Relaxed structures: TiPd3

In TiPd3, one Pd atom in 24 was replaced by Li, Zn or Cd. All runs used one cell of 32 atoms, in which the atoms and the lattice relaxed.

TiPd3 (Pm-3m), relaxed in PBEsol+SOC (our DFT code):
{"group": "Pm-3m", "cell": {"a": 3.867}, "sites": [["Pd", "3c", 0, 0.5, 0.5], ["Ti", "1a", 0, 0, 0]]}

TiPd3 (Pm-3m), relaxed in HSEsol (our DFT code):
{"group": "Pm-3m", "cell": {"a": 3.85}, "sites": [["Pd", "3c", 0, 0.5, 0.5], ["Ti", "1a", 0, 0, 0]]}

Li substituting for Pd in TiPd3 (Pm-3m), 1 in 24, relaxed in r2SCAN (our DFT code):
{"group": "P4/mmm", "cell": {"a": 7.823, "c": 7.692}, "sites": [["Li", "1a", 0, 0, 0], ["Pd", "1b", 0, 0, 0.5], ["Pd", "1c", 0.5, 0.5, 0], ["Pd", "1d", 0.5, 0.5, 0.5], ["Pd", "2e", 0, 0.5, 0.5], ["Pd", "2f", 0, 0.5, 0], ["Pd", "8s", 0, 0.2481, 0.2433], ["Pd", "8t", 0.2494, 0.5, 0.251], ["Ti", "4j", 0.2554, 0.2554, 0], ["Ti", "4k", 0.2484, 0.2484, 0.5]]}

Li substituting for Pd in TiPd3 (Pm-3m), 1 in 24, relaxed in PBEsol (Quantum ESPRESSO):
{"group": "P4/mmm", "cell": {"a": 7.769, "c": 7.652}, "sites": [["Li", "1a", 0, 0, 0], ["Pd", "1b", 0, 0, 0.5], ["Pd", "1c", 0.5, 0.5, 0], ["Pd", "1d", 0.5, 0.5, 0.5], ["Pd", "2e", 0, 0.5, 0.5], ["Pd", "2f", 0, 0.5, 0], ["Pd", "8s", 0, 0.2483, 0.2437], ["Pd", "8t", 0.2494, 0.5, 0.251], ["Ti", "4j", 0.255, 0.255, 0], ["Ti", "4k", 0.2484, 0.2484, 0.5]]}

Li substituting for Pd in TiPd3 (Pm-3m), 1 in 24, relaxed in PBEsol+SOC (our DFT code):
{"group": "P4/mmm", "cell": {"a": 7.764, "c": 7.654}, "sites": [["Li", "1a", 0, 0, 0], ["Pd", "1b", 0, 0, 0.5], ["Pd", "1c", 0.5, 0.5, 0], ["Pd", "1d", 0.5, 0.5, 0.5], ["Pd", "2e", 0, 0.5, 0.5], ["Pd", "2f", 0, 0.5, 0], ["Pd", "8s", 0, 0.2483, 0.2439], ["Pd", "8t", 0.2494, 0.5, 0.2509], ["Ti", "4j", 0.2551, 0.2551, 0], ["Ti", "4k", 0.2485, 0.2485, 0.5]]}

Li substituting for Pd in TiPd3 (Pm-3m), 1 in 24, relaxed in r2SCAN+SOC (our DFT code):
{"group": "P4/mmm", "cell": {"a": 7.821, "c": 7.694}, "sites": [["Li", "1a", 0, 0, 0], ["Pd", "1b", 0, 0, 0.5], ["Pd", "1c", 0.5, 0.5, 0], ["Pd", "1d", 0.5, 0.5, 0.5], ["Pd", "2e", 0, 0.5, 0.5], ["Pd", "2f", 0, 0.5, 0], ["Pd", "8s", 0, 0.2483, 0.2434], ["Pd", "8t", 0.2494, 0.5, 0.251], ["Ti", "4j", 0.2552, 0.2552, 0], ["Ti", "4k", 0.2483, 0.2483, 0.5]]}

Li substituting for Pd in TiPd3 (Pm-3m), 1 in 24, relaxed in HSE06 (our DFT code):
{"group": "P4/mmm", "cell": {"a": 7.82, "c": 7.658}, "sites": [["Li", "1a", 0, 0, 0], ["Pd", "1b", 0, 0, 0.5], ["Pd", "1c", 0.5, 0.5, 0], ["Pd", "1d", 0.5, 0.5, 0.5], ["Pd", "2e", 0, 0.5, 0.5], ["Pd", "2f", 0, 0.5, 0], ["Pd", "8s", 0, 0.248, 0.2428], ["Pd", "8t", 0.2493, 0.5, 0.2509], ["Ti", "4j", 0.2563, 0.2563, 0], ["Ti", "4k", 0.2482, 0.2482, 0.5]]}

Li substituting for Pd in TiPd3 (Pm-3m), 1 in 24, relaxed in HSEsol (our DFT code):
{"group": "P4/mmm", "cell": {"a": 7.742, "c": 7.595}, "sites": [["Li", "1a", 0, 0, 0], ["Pd", "1b", 0, 0, 0.5], ["Pd", "1c", 0.5, 0.5, 0], ["Pd", "1d", 0.5, 0.5, 0.5], ["Pd", "2e", 0, 0.5, 0.5], ["Pd", "2f", 0, 0.5, 0], ["Pd", "8s", 0, 0.2482, 0.2432], ["Pd", "8t", 0.2493, 0.5, 0.2509], ["Ti", "4j", 0.2559, 0.2559, 0], ["Ti", "4k", 0.2482, 0.2482, 0.5]]}

Zn substituting for Pd in TiPd3 (Pm-3m), 1 in 24, relaxed in r2SCAN (our DFT code):
{"group": "P4/mmm", "cell": {"a": 7.831, "c": 7.696}, "sites": [["Pd", "1b", 0, 0, 0.5], ["Pd", "1c", 0.5, 0.5, 0], ["Pd", "1d", 0.5, 0.5, 0.5], ["Pd", "2e", 0, 0.5, 0.5], ["Pd", "2f", 0, 0.5, 0], ["Pd", "8s", 0, 0.2486, 0.2437], ["Pd", "8t", 0.2494, 0.5, 0.2511], ["Ti", "4j", 0.2566, 0.2566, 0], ["Ti", "4k", 0.2487, 0.2487, 0.5], ["Zn", "1a", 0, 0, 0]]}

Zn substituting for Pd in TiPd3 (Pm-3m), 1 in 24, relaxed in PBEsol (Quantum ESPRESSO):
{"group": "P4/mmm", "cell": {"a": 7.777, "c": 7.656}, "sites": [["Pd", "1b", 0, 0, 0.5], ["Pd", "1c", 0.5, 0.5, 0], ["Pd", "1d", 0.5, 0.5, 0.5], ["Pd", "2e", 0, 0.5, 0.5], ["Pd", "2f", 0, 0.5, 0], ["Pd", "8s", 0, 0.2489, 0.2442], ["Pd", "8t", 0.2495, 0.5, 0.2511], ["Ti", "4j", 0.2563, 0.2563, 0], ["Ti", "4k", 0.2487, 0.2487, 0.5], ["Zn", "1a", 0, 0, 0]]}

Zn substituting for Pd in TiPd3 (Pm-3m), 1 in 24, relaxed in PBEsol+SOC (our DFT code):
{"group": "P4/mmm", "cell": {"a": 7.774, "c": 7.657}, "sites": [["Pd", "1b", 0, 0, 0.5], ["Pd", "1c", 0.5, 0.5, 0], ["Pd", "1d", 0.5, 0.5, 0.5], ["Pd", "2e", 0, 0.5, 0.5], ["Pd", "2f", 0, 0.5, 0], ["Pd", "8s", 0, 0.2488, 0.2443], ["Pd", "8t", 0.2495, 0.5, 0.2511], ["Ti", "4j", 0.2564, 0.2564, 0], ["Ti", "4k", 0.2489, 0.2489, 0.5], ["Zn", "1a", 0, 0, 0]]}

Zn substituting for Pd in TiPd3 (Pm-3m), 1 in 24, relaxed in r2SCAN+SOC (our DFT code):
{"group": "P4/mmm", "cell": {"a": 7.829, "c": 7.697}, "sites": [["Pd", "1b", 0, 0, 0.5], ["Pd", "1c", 0.5, 0.5, 0], ["Pd", "1d", 0.5, 0.5, 0.5], ["Pd", "2e", 0, 0.5, 0.5], ["Pd", "2f", 0, 0.5, 0], ["Pd", "8s", 0, 0.2487, 0.2439], ["Pd", "8t", 0.2495, 0.5, 0.251], ["Ti", "4j", 0.2565, 0.2565, 0], ["Ti", "4k", 0.2487, 0.2487, 0.5], ["Zn", "1a", 0, 0, 0]]}

Zn substituting for Pd in TiPd3 (Pm-3m), 1 in 24, relaxed in HSE06 (our DFT code):
{"group": "P4/mmm", "cell": {"a": 7.831, "c": 7.664}, "sites": [["Pd", "1b", 0, 0, 0.5], ["Pd", "1c", 0.5, 0.5, 0], ["Pd", "1d", 0.5, 0.5, 0.5], ["Pd", "2e", 0, 0.5, 0.5], ["Pd", "2f", 0, 0.5, 0], ["Pd", "8s", 0, 0.2489, 0.2436], ["Pd", "8t", 0.2493, 0.5, 0.251], ["Ti", "4j", 0.2578, 0.2578, 0], ["Ti", "4k", 0.2483, 0.2483, 0.5], ["Zn", "1a", 0, 0, 0]]}

Zn substituting for Pd in TiPd3 (Pm-3m), 1 in 24, relaxed in HSEsol (our DFT code):
{"group": "P4/mmm", "cell": {"a": 7.752, "c": 7.601}, "sites": [["Pd", "1b", 0, 0, 0.5], ["Pd", "1c", 0.5, 0.5, 0], ["Pd", "1d", 0.5, 0.5, 0.5], ["Pd", "2e", 0, 0.5, 0.5], ["Pd", "2f", 0, 0.5, 0], ["Pd", "8s", 0, 0.249, 0.2438], ["Pd", "8t", 0.2493, 0.5, 0.251], ["Ti", "4j", 0.2573, 0.2573, 0], ["Ti", "4k", 0.2484, 0.2484, 0.5], ["Zn", "1a", 0, 0, 0]]}

Cd substituting for Pd in TiPd3 (Pm-3m), 1 in 24, relaxed in r2SCAN (our DFT code):
{"group": "P4/mmm", "cell": {"a": 7.857, "c": 7.735}, "sites": [["Cd", "1a", 0, 0, 0], ["Pd", "1b", 0, 0, 0.5], ["Pd", "1c", 0.5, 0.5, 0], ["Pd", "1d", 0.5, 0.5, 0.5], ["Pd", "2e", 0, 0.5, 0.5], ["Pd", "2f", 0, 0.5, 0], ["Pd", "8s", 0, 0.2521, 0.2495], ["Pd", "8t", 0.2498, 0.5, 0.2512], ["Ti", "4j", 0.261, 0.261, 0], ["Ti", "4k", 0.2482, 0.2482, 0.5]]}

Cd substituting for Pd in TiPd3 (Pm-3m), 1 in 24, relaxed in PBEsol (Quantum ESPRESSO):
{"group": "P4/mmm", "cell": {"a": 7.802, "c": 7.695}, "sites": [["Cd", "1a", 0, 0, 0], ["Pd", "1b", 0, 0, 0.5], ["Pd", "1c", 0.5, 0.5, 0], ["Pd", "1d", 0.5, 0.5, 0.5], ["Pd", "2e", 0, 0.5, 0.5], ["Pd", "2f", 0, 0.5, 0], ["Pd", "8s", 0, 0.2522, 0.2497], ["Pd", "8t", 0.2499, 0.5, 0.2511], ["Ti", "4j", 0.2603, 0.2603, 0], ["Ti", "4k", 0.2484, 0.2484, 0.5]]}

Cd substituting for Pd in TiPd3 (Pm-3m), 1 in 24, relaxed in PBEsol+SOC (our DFT code):
{"group": "P4/mmm", "cell": {"a": 7.798, "c": 7.693}, "sites": [["Cd", "1a", 0, 0, 0], ["Pd", "1b", 0, 0, 0.5], ["Pd", "1c", 0.5, 0.5, 0], ["Pd", "1d", 0.5, 0.5, 0.5], ["Pd", "2e", 0, 0.5, 0.5], ["Pd", "2f", 0, 0.5, 0], ["Pd", "8s", 0, 0.2521, 0.2497], ["Pd", "8t", 0.2499, 0.5, 0.2511], ["Ti", "4j", 0.2603, 0.2603, 0], ["Ti", "4k", 0.2484, 0.2484, 0.5]]}

Cd substituting for Pd in TiPd3 (Pm-3m), 1 in 24, relaxed in r2SCAN+SOC (our DFT code):
{"group": "P4/mmm", "cell": {"a": 7.855, "c": 7.735}, "sites": [["Cd", "1a", 0, 0, 0], ["Pd", "1b", 0, 0, 0.5], ["Pd", "1c", 0.5, 0.5, 0], ["Pd", "1d", 0.5, 0.5, 0.5], ["Pd", "2e", 0, 0.5, 0.5], ["Pd", "2f", 0, 0.5, 0], ["Pd", "8s", 0, 0.2521, 0.2496], ["Pd", "8t", 0.2497, 0.5, 0.2512], ["Ti", "4j", 0.2609, 0.2609, 0], ["Ti", "4k", 0.2481, 0.2481, 0.5]]}

Cd substituting for Pd in TiPd3 (Pm-3m), 1 in 24, relaxed in HSE06 (our DFT code):
{"group": "P4/mmm", "cell": {"a": 7.854, "c": 7.707}, "sites": [["Cd", "1a", 0, 0, 0], ["Pd", "1b", 0, 0, 0.5], ["Pd", "1c", 0.5, 0.5, 0], ["Pd", "1d", 0.5, 0.5, 0.5], ["Pd", "2e", 0, 0.5, 0.5], ["Pd", "2f", 0, 0.5, 0], ["Pd", "8s", 0, 0.2519, 0.2498], ["Pd", "8t", 0.2495, 0.5, 0.2508], ["Ti", "4j", 0.2622, 0.2622, 0], ["Ti", "4k", 0.2479, 0.2479, 0.5]]}

Cd substituting for Pd in TiPd3 (Pm-3m), 1 in 24, relaxed in HSEsol (our DFT code):
{"group": "P4/mmm", "cell": {"a": 7.775, "c": 7.64}, "sites": [["Cd", "1a", 0, 0, 0], ["Pd", "1b", 0, 0, 0.5], ["Pd", "1c", 0.5, 0.5, 0], ["Pd", "1d", 0.5, 0.5, 0.5], ["Pd", "2e", 0, 0.5, 0.5], ["Pd", "2f", 0, 0.5, 0], ["Pd", "8s", 0, 0.252, 0.2497], ["Pd", "8t", 0.2496, 0.5, 0.2508], ["Ti", "4j", 0.2616, 0.2616, 0], ["Ti", "4k", 0.2481, 0.2481, 0.5]]}
